Relaxed structures: WCrSi4

In WCrSi4, a fraction x of the W atoms was replaced by Mo. Every composition used one cell of 12 atoms with 2 of these sites, and the atoms and the lattice relaxed.

MoCrSi4 (C2/m), relaxed in PBEsol:
{"group": "C2/m", "cell": {"a": 8.273, "b": 3.132, "c": 6.242, "beta": 112.09}, "sites": [["Cr", "2a", 0, 0, 0], ["Mo", "2c", 0, 0, 0.5], ["Si", "4i", 0.1631, 0.5, 0.323], ["Si", "4i", 0.164, 0.5, 0.8396]]}
